Relaxed structures: HfMoN2

Biaxial strain was applied to HfMoN2 in the (10-10) plane. Positive strain is tensile. The atoms and the rest of the lattice relaxed, so that the only stress is the imposed one.

HfMoN2 (P-3m1), -1.6% biaxial strain in the (10-10) plane, relaxed in PBE:
{"group": "C2/m", "cell": {"a": 5.191, "b": 2.915, "c": 5.714, "beta": 90.04}, "sites": [["Hf", "2a", 0, 0, 0], ["Mo", "2c", 0, 0, 0.5], ["N", "4i", 0.1704, 0.5, 0.2564]]}

HfMoN2 (P-3m1), -0.8% biaxial strain in the (10-10) plane, relaxed in PBE:
{"group": "C2/m", "cell": {"a": 5.16, "b": 2.938, "c": 5.761, "beta": 90.03}, "sites": [["Hf", "2a", 0, 0, 0], ["Mo", "2c", 0, 0, 0.5], ["N", "4i", 0.1684, 0.5, 0.2567]]}

HfMoN2 (P-3m1), +0.8% biaxial strain in the (10-10) plane, relaxed in PBE:
{"group": "C2/m", "cell": {"a": 5.103, "b": 2.986, "c": 5.854, "beta": 90.03}, "sites": [["Hf", "2a", 0, 0, 0], ["Mo", "2c", 0, 0, 0.5], ["N", "4i", 0.1651, 0.5, 0.7428]]}

HfMoN2 (P-3m1), +1.6% biaxial strain in the (10-10) plane, relaxed in PBE:
{"group": "C2/m", "cell": {"a": 5.077, "b": 3.009, "c": 5.9, "beta": 90.06}, "sites": [["Hf", "2a", 0, 0, 0], ["Mo", "2c", 0, 0, 0.5], ["N", "4i", 0.1636, 0.5, 0.7424]]}

HfMoN2 (P-3m1), +1.6% biaxial strain in the (10-10) plane, other dimensions held, relaxed in PBE:
{"group": "C2/m", "cell": {"a": 5.13, "b": 3.009, "c": 5.9, "beta": 90.0}, "sites": [["Hf", "2a", 0, 0, 0], ["Mo", "2c", 0, 0, 0.5], ["N", "4i", 0.1648, 0.5, 0.7429]]}
